Relaxed structures: TiN

Shear strain was applied to TiN between [001] and [110]. The strain is the decrease of the right angle between them, in hundredths of a radian. Only the atoms relaxed in the strained cells.

TiN (Fm-3m), relaxed in r2SCAN-L (VASP):
{"group": "Fm-3m", "cell": {"a": 4.24}, "sites": [["N", "4b", 0, 0, 0.5], ["Ti", "4a", 0, 0, 0]]}

TiN (Fm-3m), +1.2% shear strain between [001] and [110], relaxed in r2SCAN (our DFT code):
{"group": "C2/m", "cell": {"a": 5.154, "b": 2.993, "c": 2.993, "beta": 124.81}, "sites": [["N", "2d", 0, 0.5, 0.5], ["Ti", "2a", 0, 0, 0]]}

TiN (Fm-3m), +1.2% shear strain between [001] and [110], relaxed in PBEsol (our DFT code):
{"group": "C2/m", "cell": {"a": 5.12, "b": 2.973, "c": 2.973, "beta": 124.81}, "sites": [["N", "2d", 0, 0.5, 0.5], ["Ti", "2a", 0, 0, 0]]}

TiN (Fm-3m), +1.2% shear strain between [001] and [110], relaxed in AM05 (VASP):
{"group": "C2/m", "cell": {"a": 5.123, "b": 2.974, "c": 2.975, "beta": 124.81}, "sites": [["N", "2d", 0, 0.5, 0.5], ["Ti", "2a", 0, 0, 0]]}

TiN (Fm-3m), +1.2% shear strain between [001] and [110], relaxed in r2SCAN-L (VASP):
{"group": "C2/m", "cell": {"a": 5.164, "b": 2.998, "c": 2.998, "beta": 124.81}, "sites": [["N", "2d", 0, 0.5, 0.5], ["Ti", "2a", 0, 0, 0]]}

TiN (Fm-3m), +1.2% shear strain between [001] and [110], relaxed in rSCAN (VASP):
{"group": "C2/m", "cell": {"a": 5.152, "b": 2.992, "c": 2.992, "beta": 124.81}, "sites": [["N", "2d", 0, 0.5, 0.5], ["Ti", "2a", 0, 0, 0]]}

TiN (Fm-3m), +2.4% shear strain between [001] and [110], relaxed in r2SCAN (our DFT code):
{"group": "C2/m", "cell": {"a": 5.125, "b": 2.993, "c": 2.993, "beta": 124.35}, "sites": [["N", "2d", 0, 0.5, 0.5], ["Ti", "2a", 0, 0, 0]]}

TiN (Fm-3m), +2.4% shear strain between [001] and [110], relaxed in PBEsol (our DFT code):
{"group": "C2/m", "cell": {"a": 5.09, "b": 2.973, "c": 2.973, "beta": 124.35}, "sites": [["N", "2d", 0, 0.5, 0.5], ["Ti", "2a", 0, 0, 0]]}

TiN (Fm-3m), +2.4% shear strain between [001] and [110], relaxed in AM05 (VASP):
{"group": "C2/m", "cell": {"a": 5.094, "b": 2.974, "c": 2.975, "beta": 124.35}, "sites": [["N", "2d", 0, 0.5, 0.5], ["Ti", "2a", 0, 0, 0]]}

TiN (Fm-3m), +2.4% shear strain between [001] and [110], relaxed in r2SCAN-L (VASP):
{"group": "C2/m", "cell": {"a": 5.134, "b": 2.998, "c": 2.999, "beta": 124.35}, "sites": [["N", "2d", 0, 0.5, 0.5], ["Ti", "2a", 0, 0, 0]]}

TiN (Fm-3m), +2.4% shear strain between [001] and [110], relaxed in rSCAN (VASP):
{"group": "C2/m", "cell": {"a": 5.123, "b": 2.992, "c": 2.992, "beta": 124.35}, "sites": [["N", "2d", 0, 0.5, 0.5], ["Ti", "2a", 0, 0, 0]]}

TiN (Fm-3m), +3.6% shear strain between [001] and [110], relaxed in r2SCAN (our DFT code):
{"group": "C2/m", "cell": {"a": 5.096, "b": 2.993, "c": 2.993, "beta": 123.88}, "sites": [["N", "2d", 0, 0.5, 0.5], ["Ti", "2a", 0, 0, 0]]}

TiN (Fm-3m), +3.6% shear strain between [001] and [110], relaxed in PBEsol (our DFT code):
{"group": "C2/m", "cell": {"a": 5.061, "b": 2.973, "c": 2.973, "beta": 123.88}, "sites": [["N", "2d", 0, 0.5, 0.5], ["Ti", "2a", 0, 0, 0]]}

TiN (Fm-3m), +3.6% shear strain between [001] and [110], relaxed in AM05 (VASP):
{"group": "C2/m", "cell": {"a": 5.065, "b": 2.974, "c": 2.975, "beta": 123.88}, "sites": [["N", "2d", 0, 0.5, 0.5], ["Ti", "2a", 0, 0, 0]]}

TiN (Fm-3m), +3.6% shear strain between [001] and [110], relaxed in r2SCAN-L (VASP):
{"group": "C2/m", "cell": {"a": 5.105, "b": 2.998, "c": 2.999, "beta": 123.88}, "sites": [["N", "2d", 0, 0.5, 0.5], ["Ti", "2a", 0, 0, 0]]}

TiN (Fm-3m), +3.6% shear strain between [001] and [110], relaxed in rSCAN (VASP):
{"group": "C2/m", "cell": {"a": 5.094, "b": 2.992, "c": 2.992, "beta": 123.88}, "sites": [["N", "2d", 0, 0.5, 0.5], ["Ti", "2a", 0, 0, 0]]}
